Relaxed structures: WS2

In WS2, a fraction x of the S atoms was replaced by Se. Every composition used one cell of 9 atoms with 6 of these sites, and the atoms and the lattice relaxed.

WS2 (R3m), relaxed in r2SCAN+D3(BJ) (VASP):
{"group": "R3m", "cell": {"a": 3.171, "c": 18.556}, "sites": [["S", "3a", 0, 0, 0.2499], ["S", "3a", 0, 0, 0.4181], ["W", "3a", 0, 0, 0.0007]]}

W3SeS5 (Cm), relaxed in r2SCAN+D3(BJ) (VASP):
{"group": "Cm", "cell": {"a": 5.527, "b": 9.573, "c": 6.532, "beta": 106.29}, "sites": [["S", "2a", 0.4163, 0, 0.2486], ["S", "4b", 0.253, 0.3335, 0.7574], ["S", "4b", 0.4172, 0.333, 0.254], ["Se", "2a", 0.2443, 0, 0.7317], ["W", "2a", 0.4986, 0.5, 0.0054], ["W", "4b", 0.0032, 0.3317, 0.0048]]}

W3SeS5 (Cm), relaxed in rev-vdW-DF2 (VASP):
{"group": "Cm", "cell": {"a": 5.53, "b": 9.578, "c": 6.532, "beta": 106.29}, "sites": [["S", "2a", 0.4173, 0, 0.2514], ["S", "4b", 0.2522, 0.3335, 0.7549], ["S", "4b", 0.418, 0.333, 0.2566], ["Se", "2a", 0.2432, 0, 0.7283], ["W", "2a", 0.4988, 0.5, 0.0056], ["W", "4b", 0.0032, 0.3318, 0.0049]]}

WSeS (Cm), relaxed in r2SCAN+D3(BJ) (VASP):
{"group": "Cm", "cell": {"a": 5.6, "b": 9.694, "c": 6.658, "beta": 105.45}, "sites": [["S", "2a", 0.4064, 0, 0.2301], ["S", "4b", 0.2563, 0.3335, 0.7584], ["Se", "2a", 0.2481, 0, 0.7275], ["Se", "4b", 0.4159, 0.3327, 0.2612], ["W", "2a", 0.1655, 0.5, 0.9955], ["W", "4b", 0.1648, 0.1666, 0.9947]]}

WSeS (Cm), relaxed in rev-vdW-DF2 (VASP):
{"group": "Cm", "cell": {"a": 5.604, "b": 9.7, "c": 6.662, "beta": 105.41}, "sites": [["S", "2a", 0.407, 0, 0.2324], ["S", "4b", 0.2557, 0.3335, 0.7559], ["Se", "2a", 0.2474, 0, 0.7243], ["Se", "4b", 0.4166, 0.3327, 0.2642], ["W", "2a", 0.1655, 0.5, 0.9955], ["W", "4b", 0.1647, 0.1666, 0.9946]]}

W3Se5S (Cm), relaxed in rev-vdW-DF2 (VASP):
{"group": "Cm", "cell": {"a": 5.685, "b": 9.846, "c": 6.775, "beta": 106.14}, "sites": [["S", "2a", 0.0869, 0.5, 0.7598], ["Se", "2a", 0.2522, 0.5, 0.2601], ["Se", "4b", 0.079, 0.1667, 0.7349], ["Se", "4b", 0.251, 0.1664, 0.2536], ["W", "2a", 0.4936, 0.5, 0.9949], ["W", "4b", 0.0007, 0.3355, 0.9949]]}

WSe2 (R3m), relaxed in r2SCAN+D3(BJ) (VASP):
{"group": "R3m", "cell": {"a": 3.302, "c": 19.615}, "sites": [["Se", "3a", 0, 0, 0.2492], ["Se", "3a", 0, 0, 0.4189], ["W", "3a", 0, 0, 0.0007]]}
